Crystal record: Na2AuH5 (I4mm)

Na2AuH5 was modelled from Cs2AuH5 (I4mm) by replacing Cs by Na.

We optimised the atoms and lattice with plane-wave r2SCAN in our DFT code, keeping the symmetry. We then ran the hybrid HSE06 (VASP) and PBEsol+SOC (VASP) on the result. For comparison we relaxed it with PBEsol (our DFT code).

Computing times, on virtual CPUs of a shared AMD EPYC server
Method | k-points | One run
r2SCAN (our DFT code) | 5×5×5 | 24 s on 1 CPU
PBEsol (our DFT code) | 5×5×5 | 14 s on 1 CPU
PBEsol+SOC (VASP) | 5×5×5 | not given
rSCAN (Quantum ESPRESSO) | 5×5×5 | not given
MGGAC (VASP) | 5×5×5 | not given
HISS (our DFT code) | 3×3×3 | 19 s on 1 CPU
HSE06 (VASP) | 3×3×3 | not given
One run is the wall time to compute the 8-atom cell from scratch, at fixed geometry with those k-points, plus any analysis of its bands, orbitals and charges, which differs between methods.

{"space_group": "I4mm (No. 107)", "abc_angstrom": [5.056, 5.056, 7.77], "angles": [90, 90, 90], "sites": [["H", "2a", 0, 0, 0.0045], ["H", "8c", 0.2275, 0.2275, 0.2631], ["Na", "4b", 0, 0.5, 0.4947], ["Au", "2a", 0, 0, 0.243]]}

Property | Method and value
Band gap (eV) | r2SCAN gives 1.18, HSE06 gives 1.70, PBEsol gives 0.80, PBEsol+SOC gives 0.85
Formation energy (eV/atom) | r2SCAN gives −0.151, PBEsol gives −0.147
Volume per atom (Å³) | r2SCAN gives 12.41, PBEsol gives 12.26
Mean static permittivity | r2SCAN gives 7.7, PBEsol gives 8.4
Bulk modulus (GPa) | PBEsol gives 21
Harmonic-mean electron mass (m_e) | r2SCAN gives 0.451, PBEsol gives 0.446, PBEsol+SOC gives 0.447
Harmonic-mean hole mass (m_e) | r2SCAN gives 0.64, PBEsol gives 0.57, PBEsol+SOC gives 0.57
Mean electronic permittivity | r2SCAN gives 3.84, PBEsol gives 4.40
Shear modulus (GPa) | PBEsol gives 13
Debye temperature from elasticity (K) | PBEsol gives 249
Highest TO phonon at Γ (cm⁻¹) | r2SCAN gives 2084, PBEsol gives 2012

In r2SCAN the gap is indirect. The cohesive energies that follow leave out zero-point motion and spin-orbit coupling. Auxiliary-field quantum Monte Carlo (AFQMC, in our DFT code with VASP) gives a cohesive energy of 2.31 ± 0.05 eV/atom at the r2SCAN geometry, while PBEsol gives 2.34, r2SCAN gives 2.28, Hartree-Fock gives 1.39 and the RPA on Hartree-Fock's orbitals gives 2.06.

At 0 K, r2SCAN finds no imaginary vibration at the zone centre.